Tetragonal Hf2ZrTaN4 from first principles

This crystal was built from Hf2ZrNbN4 (I-4m2; itself made from HfN by substitution) by replacing Nb by Ta.

How was it computed?
We optimised the atoms and lattice with plane-wave PBEsol in our DFT code, keeping the symmetry. For comparison we relaxed it with the machine-learned potential SevenNet-l3i5 and RPBE (VASP).

Computing times, on virtual CPUs of a shared Intel Xeon (Granite Rapids) server
Method | k-points | One run
PBEsol (our DFT code) | 11×11×11 | 2.9 min on 1 CPU
RPBE (VASP) | 11×11×11 | not given
r2SCAN (our DFT code) | 11×11×11 | 3.1 min on 1 CPU
SevenNet-l3i5 | n/a | under 1 s on 1 CPU
One run is the wall time to compute the 8-atom cell from scratch, at fixed geometry with those k-points, plus any analysis of its bands, orbitals and charges, which differs between methods.

The resistivity is only the part that phonons cause in a perfect, ordered crystal, by the Boltzmann equation with harmonic phonons and no thermal expansion. In tests, half of 39 compounds measured 1.2 to 2 times PBEsol's, in part from their defects. A third measured more, carbides often several times as much, and a few somewhat less. Spin-orbit coupling is left out, and can matter with Hf or Ta: in tests with Ta, W, Re, Ir and Pt, leaving it out put the resistivity 4 to 36% low. The mean over directions is the inverse of the mean conductivity, and is near a polycrystal's value.

Where are the atoms?
The crystal is tetragonal (I-4m2). Its primitive cell in fractional coordinates:
a, b, c = 5.486, 5.486, 5.486 Å; α, β, γ = 131.81°, 131.81°, 70.54°
N 0.2524 0.2524 0
N 0 0.5 0.5
N 0.7476 0.7476 0
N 0.5 0 0.5
Zr 0 0 0
Ta 0.75 0.25 0.5
Hf 0.5 0.5 0
Hf 0.25 0.75 0.5

What does the calculation predict?
Property | Method and value
Formation energy (eV/atom) | PBEsol gives −1.684, SevenNet-l3i5 gives −1.567, RPBE gives −1.345
Volume per atom (Å³) | PBEsol gives 11.24, SevenNet-l3i5 gives 11.57, RPBE gives 11.71
Resistivity from phonons at 300 K (mean over directions), in μΩ cm | PBEsol gives 23.0
Bulk modulus (GPa) | PBEsol gives 298, SevenNet-l3i5 gives 279

It has no band gap in PBEsol, and the states at the Fermi level are mainly Hf d and Ta d.

What is known of its stability?
At 0 K, PBEsol finds no imaginary vibration in a supercell of 216 atoms.